Relaxed structures: Ge2Si

In Ge2Si, every Ge atom was replaced by Sn or Pb. Each began in the structure of Ge2Si, and the atoms and the lattice relaxed within its symmetry.

Ge2Si (P-3m1), relaxed in LDA (GPAW):
{"group": "P-3m1", "cell": {"a": 3.926, "c": 9.611}, "sites": [["Ge", "2c", 0, 0, 0.1264], ["Ge", "2d", "1/3", "2/3", 0.2133], ["Si", "2d", "1/3", "2/3", 0.4621]]}

Sn2Si (P-3m1), relaxed in r2SCAN (VASP):
{"group": "P-3m1", "cell": {"a": 4.374, "c": 10.844}, "sites": [["Si", "2d", "1/3", "2/3", 0.472], ["Sn", "2c", 0, 0, 0.1294], ["Sn", "2d", "1/3", "2/3", 0.2321]]}

Sn2Si (P-3m1), relaxed in PBEsol (Quantum ESPRESSO):
{"group": "P-3m1", "cell": {"a": 4.344, "c": 10.813}, "sites": [["Si", "2d", "1/3", "2/3", 0.4737], ["Sn", "2c", 0, 0, 0.129], ["Sn", "2d", "1/3", "2/3", 0.2337]]}

Sn2Si (P-3m1), relaxed in LDA (GPAW):
{"group": "P-3m1", "cell": {"a": 4.304, "c": 10.703}, "sites": [["Si", "2d", "1/3", "2/3", 0.473], ["Sn", "2c", 0, 0, 0.1289], ["Sn", "2d", "1/3", "2/3", 0.2326]]}
